Tetragonal TaNiCuSi2 from first principles

This crystal was built from ZrNiCuSi2 (I-4m2) by replacing Zr by Ta.

Our DFT code relaxed the cell in r2SCAN, with our DFT code's soft PAW datasets, plane waves to 500 eV, Gaussian smearing of 0.1 eV. A copy was also relaxed with the hybrid HSE06 (our DFT code), PBEsol (our DFT code) and the machine-learned potential SevenNet-0.

Computing times, on virtual CPUs of a shared AMD EPYC server
Method | k-points | One run
r2SCAN (our DFT code) | 11×11×11 | 47 s on 1 CPU
r2SCAN (VASP) | 11×11×11 | not given
PBEsol (our DFT code) | 11×11×11 | 40 s on 1 CPU
LAK (VASP) | 11×11×11 | not given
HISS (our DFT code) | 9×9×9 | 48 s on 4 CPUs
HSE06 (our DFT code) | 9×9×9 | 52 s on 4 CPUs
SevenNet-0 | n/a | under 1 s on 1 CPU
One run is the wall time to compute the 5-atom cell from scratch, at fixed geometry with those k-points, plus any analysis of its bands, orbitals and charges, which differs between methods.

The properties listed below are for a state with no moment on Ni. HSE06 tends to make a metal's bands too wide and its moments too large, so a GGA is often nearer to measurement. The density of states is a broadened average over interpolated bands, and can be 20% or more from the value at the Fermi level itself.

The crystal is tetragonal (I-4m2). Its primitive cell in JSON:
{"lattice_angstrom": [[-3.5515, 0.0, 0.0], [0.0, 0.0, -3.5515], [1.7757, -5.1267, 1.7757]], "species": ["Si", "Si", "Ni", "Cu", "Ta"], "fractional": [[0.6108, 0.6108, 0.2217], [0.3892, 0.3892, 0.7783], [0.25, 0.75, 0.5], [0.75, 0.25, 0.5], [0.0, 0.0, 0.0]]}

Formation energy (eV/atom): r2SCAN gives −0.327, HSE06 gives −0.359, PBEsol gives −0.385, SevenNet-0 gives −0.354
Volume per atom (Å³): r2SCAN gives 12.93, HSE06 gives 12.95, PBEsol gives 12.85, SevenNet-0 gives 13.26
Bulk modulus (GPa): HSE06 gives 201, PBEsol gives 203
Density of states at E_F (states/eV per atom): r2SCAN gives 0.19, HSE06 gives 0.16, PBEsol gives 0.21
Shear modulus (GPa): HSE06 gives 77, PBEsol gives 74
Debye temperature from elasticity (K): HSE06 gives 410, PBEsol gives 404

It has no band gap in r2SCAN. It has none in HISS or HSE06 either.

At 0 K, r2SCAN finds no imaginary vibration at the zone centre, though SevenNet-0 finds it unstable against strain.